Triclinic Mo8CrW from first principles

Mo8CrW was modelled from Mo4Cr (I4/m) by replacing 50% of the Cr by W in an ordered pattern.

Method
The geometry is from r2SCAN (our DFT code, 500 eV cutoff) under symmetry constraints. Values from the hybrid HSE06 (our DFT code) and PBEsol (our DFT code) follow a separate relaxation.

Computing times, on virtual CPUs of a shared AMD EPYC server
Method | k-points | One run
r2SCAN (our DFT code) | 6×6×5 | 97 s on 1 CPU
PBEsol (our DFT code) | 6×6×5 | 79 s on 1 CPU
r2SCAN-L (VASP) | 6×6×5 | not given
rSCAN (Quantum ESPRESSO) | 6×6×5 | not given
HSEsol (our DFT code) | 6×6×5 | 52 s on 6 CPUs
HSE06 (our DFT code) | 6×6×5 | 52 s on 6 CPUs
RPA@r2SCAN (VASP) | n/a | not given
One run is the wall time to compute the 10-atom cell from scratch, at fixed geometry with those k-points, plus any analysis of its bands, orbitals and charges, which differs between methods. The RPA's time for a cell covers about twenty starts of its program, on the primitive cell and several k-meshes, which count as one run.

The properties listed below are for a state with no moment on Cr. HSE06 tends to make a metal's bands too wide and its moments too large, so a GGA is often nearer to measurement. The density of states is a broadened average over interpolated bands, and can be 20% or more from the value at the Fermi level itself.

Structure
data_Mo8CrW
_symmetry_space_group_name_H-M 'P-1'
_symmetry_Int_Tables_number 2
_cell_length_a 5.18
_cell_length_b 5.183
_cell_length_c 6.26
_cell_angle_alpha 72.45
_cell_angle_beta 72.54
_cell_angle_gamma 84.84
loop_
_atom_site_label
_atom_site_fract_x
_atom_site_fract_y
_atom_site_fract_z
W1 0 0 0
Cr1 0 0 0.5
Mo1 0.3978 0.1976 0.1035
Mo2 0.3993 0.1981 0.5985
Mo3 0.1972 0.6004 0.3027
Mo4 0.8014 0.3977 0.2026

Properties
Property | r2SCAN | HSE06 | PBEsol
Formation energy (eV/atom) | 0.058 | 0.140 | 0.028
Volume per atom (Å³) | 15.28 | 15.07 | 15.00
Bulk modulus (GPa) | n/a | n/a | 283
Density of states within 0.4 eV of E_F (states/eV per atom) | 0.63 | 0.48 | 0.70
Shear modulus (GPa) | n/a | n/a | 127
Debye temperature from elasticity (K) | n/a | n/a | 457

It has no band gap in r2SCAN, and the states at the Fermi level are mainly Mo d. It has none in HSEsol or HSE06 either.

Stability
At 0 K, r2SCAN finds no imaginary vibration at the zone centre. In r2SCAN it is unstable against its elements. The RPA's numerical error is about 5 meV per atom in a crystal with a clear gap and 15 in one without, or at times three times that, so it doesn't resolve smaller differences. Its formation energies count from magnetic elements whose own energies can be 0.1 to 0.2 eV per atom off. Between two structures, the frozen 4f shell of W can add up to 5 meV per atom for each 1% by which their volumes differ. In RPA@r2SCAN (VASP), at the r2SCAN geometry, this crystal's formation energy from the elements is 0.018 eV/atom, and its energy of mixing from Mo4Cr and Mo4W in the I4/m structure is −2.5 meV/atom.